Relaxed structures: SiGe

One point defect at a time was put into SiGe: Si vacancy (site 5 of 5); Ge vacancy (site 3 of 5); Cu interstitial. The perfect cell has 30 atoms. Its lattice was held, and the atoms relaxed.

SiGe (Cm), relaxed in PBEsol:
{"group": "Cm", "cell": {"a": 12.989, "b": 3.924, "c": 9.596, "beta": 119.51}, "sites": [["Ge", "2a", 0.003, 0, 0.7516], ["Ge", "2a", 0.1027, 0.5, 0.1515], ["Ge", "2a", 0.2971, 0.5, 0.697], ["Ge", "2a", 0.3971, 0, 0.0962], ["Ge", "2a", 0.4003, 0, 0.354], ["Si", "2a", 0.0024, 0, 0.5011], ["Si", "2a", 0.1026, 0.5, 0.9014], ["Si", "2a", 0.1974, 0, 0.5464], ["Si", "2a", 0.2001, 0, 0.3035], ["Si", "2a", 0.2973, 0.5, 0.9472]]}

A neutral Si vacancy (site 5 of 5) in SiGe (Cm), 30-atom cell, relaxed in PBEsol:
29
Lattice="6.4944 -5.8856 -0.0011 6.4944 5.8856 -0.0011 -4.7246 0 8.3521" pbc="T T T"
Si 8.829 -1.945 0.432
Si 8.829 1.945 0.432
Si 3.556 0 0.628
Si 4.659 -3.944 0.815
Si 4.659 3.944 0.815
Ge 5.05 -1.837 1.956
Ge 5.05 1.837 1.956
Ge -1.094 0 2.052
Ge 1.414 0 2.37
Ge 7.549 -1.914 2.481
Ge 7.549 1.914 2.481
Si 1.707 -1.974 3.753
Si 8.254 0 3.77
Si 1.707 1.974 3.753
Si 4.021 -1.982 4.139
Si 10.635 0 4.147
Si 4.021 1.982 4.139
Ge 4.732 -3.905 5.41
Ge 4.616 0 5.398
Ge 4.732 3.905 5.41
Si 0.6 -1.972 5.831
Si 7.047 0 5.818
Si 0.6 1.972 5.831
Ge 1.222 -3.97 7.122
Ge 1.222 3.97 7.122
Ge 0.86 0 7.214
Ge 3.355 0 7.56
Ge 3.714 -4.066 7.665
Ge 3.714 4.066 7.665

A neutral Ge vacancy (site 3 of 5) in SiGe (Cm), 30-atom cell, relaxed in PBEsol:
29
Lattice="6.4944 -5.8856 -0.0011 6.4944 5.8856 -0.0011 -4.7246 0 8.3521" pbc="T T T"
Si 9.088 -1.962 0.313
Si 2.335 -0.013 0.462
Si 8.829 1.975 0.461
Si 5.058 3.924 0.511
Si 4.686 -3.919 0.807
Si 4.686 -0.004 0.807
Ge 5.339 -1.962 2.048
Ge 11.766 -0.047 2.024
Ge 5.272 2.009 2.025
Ge 7.835 -1.962 2.446
Ge 1.181 0.042 2.576
Ge 7.675 1.92 2.575
Si 1.724 -1.962 3.813
Si 8.278 -0.047 3.849
Si 1.784 2.008 3.85
Si 4.089 -1.962 4.151
Si 4.118 2.003 4.163
Si 4.118 5.845 4.163
Ge 4.787 -3.92 5.368
Ge 4.787 -0.003 5.368
Ge 4.583 3.924 5.546
Si 0.531 -1.962 5.872
Si 7.133 -0.291 5.912
Si 0.639 2.253 5.913
Ge 1.137 -4.027 7.063
Ge 1.137 0.103 7.063
Ge 3.573 -3.935 7.522
Ge 3.573 0.011 7.522
Ge 3.109 3.924 7.706

A neutral Cu interstitial in SiGe (Cm), 30-atom cell, relaxed in PBEsol:
31
Lattice="6.4944 -5.8856 -0.0011 6.4944 5.8856 -0.0011 -4.7246 0 8.3521" pbc="T T T"
Si 8.846 -1.874 0.373
Si 2.352 0.039 0.374
Si 8.877 2.025 0.384
Si 4.678 -3.86 0.776
Si 4.674 0.075 0.783
Si 4.674 3.975 0.783
Cu 2.932 2.025 1.686
Ge 5.238 -1.898 2.027
Ge 11.732 0.062 2.026
Ge 5.388 2.025 2.041
Ge 7.653 -1.882 2.494
Ge 1.158 0.047 2.495
Ge 7.8 2.025 2.517
Si 1.789 -1.886 3.771
Si 8.284 0.051 3.77
Si 1.734 2.025 3.792
Si 4.094 -1.891 4.128
Si 10.589 0.056 4.127
Si 4.087 2.025 4.105
Ge 4.707 -3.86 5.339
Ge 4.725 0.071 5.34
Ge 4.725 3.979 5.34
Si 0.582 -1.902 5.778
Si 7.077 0.067 5.776
Si 0.553 2.025 5.815
Ge 1.12 -3.86 7.042
Ge 1.115 0.057 7.047
Ge 1.115 3.994 7.047
Ge 3.527 -3.86 7.483
Ge 3.526 0.096 7.481
Ge 3.526 3.955 7.481
